Relaxed structures: ZrTa3Al2C2

One point defect at a time was put into ZrTa3Al2C2: Ta-on-Al antisite (next to 6 Al and 6 Ta); Zr vacancy; Al interstitial. The perfect cell has 32 atoms. Its lattice was held, and the atoms relaxed.

ZrTa3Al2C2 (P3m1), relaxed in r2SCAN+SOC:
{"group": "P3m1", "cell": {"a": 3.121, "c": 14.127}, "sites": [["Al", "1a", 0, 0, 0.6592], ["Al", "1b", "1/3", "2/3", 0.1697], ["C", "1c", "2/3", "1/3", 0.4148], ["C", "1c", "2/3", "1/3", 0.9017], ["Ta", "1a", 0, 0, 0.3275], ["Ta", "1b", "1/3", "2/3", 0.5028], ["Ta", "1b", "1/3", "2/3", 0.8165], ["Zr", "1a", 0, 0, 0.9995]]}

A neutral Ta-on-Al antisite (next to 6 Al and 6 Ta) in ZrTa3Al2C2 (P3m1), 32-atom cell, relaxed in r2SCAN:
{"group": "P3m1", "cell": {"a": 6.247, "c": 14.125}, "sites": [["Al", "1c", "2/3", "1/3", 0.1691], ["Al", "3d", 0.0114, 0.5057, 0.6594], ["Al", "3d", 0.1662, 0.3324, 0.1692], ["C", "1b", "1/3", "2/3", 0.4106], ["C", "1b", "1/3", "2/3", 0.9065], ["C", "3d", 0.3352, 0.1676, 0.9039], ["C", "3d", 0.3359, 0.1679, 0.4128], ["Ta", "1a", 0, 0, 0.326], ["Ta", "1a", 0, 0, 0.659], ["Ta", "1c", "2/3", "1/3", 0.502], ["Ta", "1c", "2/3", "1/3", 0.8174], ["Ta", "3d", 0.1668, 0.3336, 0.4988], ["Ta", "3d", 0.1668, 0.3337, 0.8203], ["Ta", "3d", 0.5007, 0.0014, 0.3251], ["Zr", "1a", 0, 0, 0.0018], ["Zr", "3d", 0.5006, 0.0013, 0.0019]]}

A neutral Ta-on-Al antisite (next to 6 Al and 6 Ta) in ZrTa3Al2C2 (P3m1), 32-atom cell, relaxed in PBEsol:
{"group": "P3m1", "cell": {"a": 6.221, "c": 14.055}, "sites": [["Al", "1c", "2/3", "1/3", 0.1687], ["Al", "3d", 0.0082, 0.5041, 0.6593], ["Al", "3d", 0.1662, 0.3324, 0.1688], ["C", "1b", "1/3", "2/3", 0.411], ["C", "1b", "1/3", "2/3", 0.9064], ["C", "3d", 0.335, 0.1675, 0.9045], ["C", "3d", 0.3357, 0.1678, 0.4128], ["Ta", "1a", 0, 0, 0.3265], ["Ta", "1a", 0, 0, 0.659], ["Ta", "1c", "2/3", "1/3", 0.501], ["Ta", "1c", "2/3", "1/3", 0.8182], ["Ta", "3d", 0.1666, 0.3332, 0.4988], ["Ta", "3d", 0.1666, 0.3332, 0.8203], ["Ta", "3d", 0.5006, 0.0013, 0.3256], ["Zr", "1a", 0, 0, 0.0013], ["Zr", "3d", 0.5006, 0.0012, 0.0014]]}

A neutral Ta-on-Al antisite (next to 6 Al and 6 Ta) in ZrTa3Al2C2 (P3m1), 32-atom cell, relaxed in r2SCAN+SOC:
{"group": "P3m1", "cell": {"a": 6.243, "c": 14.127}, "sites": [["Al", "1c", "2/3", "1/3", 0.169], ["Al", "3d", 0.0117, 0.5058, 0.6595], ["Al", "3d", 0.1662, 0.3325, 0.1691], ["C", "1b", "1/3", "2/3", 0.4106], ["C", "1b", "1/3", "2/3", 0.9063], ["C", "3d", 0.3352, 0.1676, 0.9038], ["C", "3d", 0.3359, 0.1679, 0.4129], ["Ta", "1a", 0, 0, 0.326], ["Ta", "1a", 0, 0, 0.659], ["Ta", "1c", "2/3", "1/3", 0.5021], ["Ta", "1c", "2/3", "1/3", 0.8173], ["Ta", "3d", 0.1669, 0.3337, 0.4988], ["Ta", "3d", 0.1669, 0.3337, 0.8203], ["Ta", "3d", 0.5007, 0.0014, 0.3252], ["Zr", "1a", 0, 0, 0.0017], ["Zr", "3d", 0.5006, 0.0013, 0.0018]]}

A neutral Zr vacancy in ZrTa3Al2C2 (P3m1), 32-atom cell, relaxed in r2SCAN:
{"group": "P3m1", "cell": {"a": 6.247, "c": 14.125}, "sites": [["Al", "1a", 0, 0, 0.6599], ["Al", "1c", "2/3", "1/3", 0.1695], ["Al", "3d", 0.0052, 0.5026, 0.6604], ["Al", "3d", 0.1616, 0.3232, 0.1684], ["C", "1b", "1/3", "2/3", 0.415], ["C", "1b", "1/3", "2/3", 0.9031], ["C", "3d", 0.3341, 0.1671, 0.4147], ["C", "3d", 0.3413, 0.1707, 0.8998], ["Ta", "1a", 0, 0, 0.3284], ["Ta", "1c", "2/3", "1/3", 0.5039], ["Ta", "1c", "2/3", "1/3", 0.814], ["Ta", "3d", 0.0007, 0.5004, 0.327], ["Ta", "3d", 0.1635, 0.327, 0.8204], ["Ta", "3d", 0.1666, 0.3332, 0.5029], ["Zr", "3d", 0.5003, 0.0006, 0.9976]]}

A neutral Zr vacancy in ZrTa3Al2C2 (P3m1), 32-atom cell, relaxed in PBEsol:
{"group": "P3m1", "cell": {"a": 6.221, "c": 14.055}, "sites": [["Al", "1a", 0, 0, 0.6599], ["Al", "1c", "2/3", "1/3", 0.169], ["Al", "3d", 0.0045, 0.5023, 0.6604], ["Al", "3d", 0.1622, 0.3244, 0.1679], ["C", "1b", "1/3", "2/3", 0.4149], ["C", "1b", "1/3", "2/3", 0.9033], ["C", "3d", 0.334, 0.167, 0.4147], ["C", "3d", 0.3401, 0.17, 0.9007], ["Ta", "1a", 0, 0, 0.3287], ["Ta", "1c", "2/3", "1/3", 0.5032], ["Ta", "1c", "2/3", "1/3", 0.8146], ["Ta", "3d", 0.0007, 0.5004, 0.3274], ["Ta", "3d", 0.1638, 0.3276, 0.8206], ["Ta", "3d", 0.1666, 0.3333, 0.5024], ["Zr", "3d", 0.5004, 0.0008, 0.9972]]}

A neutral Zr vacancy in ZrTa3Al2C2 (P3m1), 32-atom cell, relaxed in r2SCAN+SOC:
{"group": "P3m1", "cell": {"a": 6.243, "c": 14.127}, "sites": [["Al", "1a", 0, 0, 0.66], ["Al", "1c", "2/3", "1/3", 0.1695], ["Al", "3d", 0.0052, 0.5026, 0.6604], ["Al", "3d", 0.1617, 0.3234, 0.1683], ["C", "1b", "1/3", "2/3", 0.415], ["C", "1b", "1/3", "2/3", 0.9031], ["C", "3d", 0.3341, 0.1671, 0.4148], ["C", "3d", 0.3413, 0.1706, 0.8997], ["Ta", "1a", 0, 0, 0.3284], ["Ta", "1c", "2/3", "1/3", 0.5039], ["Ta", "1c", "2/3", "1/3", 0.814], ["Ta", "3d", 0.0007, 0.5003, 0.3271], ["Ta", "3d", 0.1635, 0.327, 0.8203], ["Ta", "3d", 0.1666, 0.3332, 0.503], ["Zr", "3d", 0.5004, 0.0007, 0.9975]]}

A neutral Al interstitial in ZrTa3Al2C2 (P3m1), 32-atom cell, relaxed in r2SCAN:
{"group": "P3", "cell": {"a": 6.247, "c": 14.125}, "sites": [["Al", "1a", 0, 0, 0.1649], ["Al", "1b", "1/3", "2/3", 0.6543], ["Al", "1c", "2/3", "1/3", 0.1639], ["Al", "3d", 0.0995, 0.6632, 0.1629], ["Al", "3d", 0.3336, 0.167, 0.6543], ["C", "1c", "2/3", "1/3", 0.411], ["C", "1c", "2/3", "1/3", 0.8963], ["C", "3d", 0.1625, 0.8327, 0.4112], ["C", "3d", 0.163, 0.8323, 0.8952], ["Ta", "1a", 0, 0, 0.4976], ["Ta", "1a", 0, 0, 0.8108], ["Ta", "1b", "1/3", "2/3", 0.3303], ["Ta", "3d", 0.3341, 0.1632, 0.3207], ["Ta", "3d", 0.5003, 0.0012, 0.4979], ["Ta", "3d", 0.5006, 0.0018, 0.8103], ["Zr", "1b", "1/3", "2/3", 0.9868], ["Zr", "3d", 0.3334, 0.1599, 0.9975]]}

A neutral Al interstitial in ZrTa3Al2C2 (P3m1), 32-atom cell, relaxed in PBEsol:
{"group": "P3", "cell": {"a": 6.221, "c": 14.055}, "sites": [["Al", "1a", 0, 0, 0.1645], ["Al", "1b", "1/3", "2/3", 0.6544], ["Al", "1c", "2/3", "1/3", 0.1636], ["Al", "3d", 0.099, 0.6638, 0.1625], ["Al", "3d", 0.3338, 0.1673, 0.6543], ["C", "1c", "2/3", "1/3", 0.4108], ["C", "1c", "2/3", "1/3", 0.897], ["C", "3d", 0.1627, 0.8327, 0.4111], ["C", "3d", 0.1629, 0.8323, 0.8958], ["Ta", "1a", 0, 0, 0.4974], ["Ta", "1a", 0, 0, 0.811], ["Ta", "1b", "1/3", "2/3", 0.3298], ["Ta", "3d", 0.3338, 0.1636, 0.3214], ["Ta", "3d", 0.5001, 0.001, 0.4974], ["Ta", "3d", 0.5004, 0.0017, 0.8107], ["Zr", "1b", "1/3", "2/3", 0.9869], ["Zr", "3d", 0.3333, 0.1604, 0.9968]]}

A neutral Al interstitial in ZrTa3Al2C2 (P3m1), 32-atom cell, relaxed in r2SCAN+SOC:
{"group": "P3", "cell": {"a": 6.243, "c": 14.127}, "sites": [["Al", "1a", 0, 0, 0.165], ["Al", "1b", "1/3", "2/3", 0.6543], ["Al", "1c", "2/3", "1/3", 0.164], ["Al", "3d", 0.0995, 0.6633, 0.1629], ["Al", "3d", 0.3335, 0.167, 0.6543], ["C", "1c", "2/3", "1/3", 0.411], ["C", "1c", "2/3", "1/3", 0.8963], ["C", "3d", 0.1625, 0.8327, 0.4112], ["C", "3d", 0.163, 0.8323, 0.8951], ["Ta", "1a", 0, 0, 0.4975], ["Ta", "1a", 0, 0, 0.8108], ["Ta", "1b", "1/3", "2/3", 0.3303], ["Ta", "3d", 0.3341, 0.1632, 0.3207], ["Ta", "3d", 0.5003, 0.0012, 0.4978], ["Ta", "3d", 0.5007, 0.0019, 0.8103], ["Zr", "1b", "1/3", "2/3", 0.9868], ["Zr", "3d", 0.3334, 0.1599, 0.9976]]}
